Relaxed structures: SiGe

Hydrostatic pressure was applied to SiGe. The atoms and the lattice relaxed at each pressure.

SiGe (Cm), at 0.5 GPa, relaxed in PBEsol (GPAW):
{"group": "Cm", "cell": {"a": 13.001, "b": 3.923, "c": 5.543, "beta": 115.19}, "sites": [["Ge", "2a", 0.0003, 0, 0.4929], ["Ge", "2a", 0.0025, 0.5, 0.7562], ["Ge", "2a", 0.3302, 0, 0.8339], ["Si", "2a", 0.1672, 0, 0.4098], ["Si", "2a", 0.1693, 0.5, 0.1732], ["Si", "2a", 0.3304, 0.5, 0.0839]]}

SiGe (Cm), at 0.5 GPa, relaxed in PBE (CP2K):
{"group": "Cm", "cell": {"a": 13.118, "b": 3.957, "c": 5.594, "beta": 115.2}, "sites": [["Ge", "2a", 0.0004, 0, 0.4918], ["Ge", "2a", 0.003, 0.5, 0.7573], ["Ge", "2a", 0.3297, 0, 0.834], ["Si", "2a", 0.1673, 0, 0.4088], ["Si", "2a", 0.1697, 0.5, 0.1741], ["Si", "2a", 0.3299, 0.5, 0.084]]}

SiGe (Cm), at 1 GPa, relaxed in PBEsol (GPAW):
{"group": "Cm", "cell": {"a": 12.975, "b": 3.916, "c": 5.532, "beta": 115.19}, "sites": [["Ge", "2a", 0.0003, 0, 0.4929], ["Ge", "2a", 0.0025, 0.5, 0.7563], ["Ge", "2a", 0.3302, 0, 0.8339], ["Si", "2a", 0.1672, 0, 0.4098], ["Si", "2a", 0.1693, 0.5, 0.1732], ["Si", "2a", 0.3304, 0.5, 0.0839]]}

SiGe (Cm), at 1 GPa, relaxed in PBE (CP2K):
{"group": "Cm", "cell": {"a": 13.089, "b": 3.949, "c": 5.582, "beta": 115.2}, "sites": [["Ge", "2a", 0.0004, 0, 0.4918], ["Ge", "2a", 0.003, 0.5, 0.7573], ["Ge", "2a", 0.3297, 0, 0.834], ["Si", "2a", 0.1673, 0, 0.4089], ["Si", "2a", 0.1697, 0.5, 0.1741], ["Si", "2a", 0.3299, 0.5, 0.084]]}

SiGe (Cm), at 1.5 GPa, relaxed in PBEsol (GPAW):
{"group": "Cm", "cell": {"a": 12.95, "b": 3.908, "c": 5.521, "beta": 115.18}, "sites": [["Ge", "2a", 0.0003, 0, 0.4929], ["Ge", "2a", 0.0025, 0.5, 0.7563], ["Ge", "2a", 0.3302, 0, 0.8339], ["Si", "2a", 0.1672, 0, 0.4098], ["Si", "2a", 0.1693, 0.5, 0.1732], ["Si", "2a", 0.3304, 0.5, 0.0839]]}

SiGe (Cm), at 1.5 GPa, relaxed in r2SCAN (GPAW):
{"group": "Cm", "cell": {"a": 12.957, "b": 3.909, "c": 5.525, "beta": 115.19}, "sites": [["Ge", "2a", 0.0003, 0, 0.4933], ["Ge", "2a", 0.0024, 0.5, 0.7558], ["Ge", "2a", 0.3304, 0, 0.8339], ["Si", "2a", 0.1672, 0, 0.4103], ["Si", "2a", 0.1691, 0.5, 0.1727], ["Si", "2a", 0.3306, 0.5, 0.0839]]}

SiGe (Cm), at 1.5 GPa, relaxed in PBE (CP2K):
{"group": "Cm", "cell": {"a": 13.062, "b": 3.941, "c": 5.57, "beta": 115.2}, "sites": [["Ge", "2a", 0.0004, 0, 0.4918], ["Ge", "2a", 0.003, 0.5, 0.7573], ["Ge", "2a", 0.3297, 0, 0.8339], ["Si", "2a", 0.1673, 0, 0.4089], ["Si", "2a", 0.1697, 0.5, 0.1741], ["Si", "2a", 0.3299, 0.5, 0.084]]}
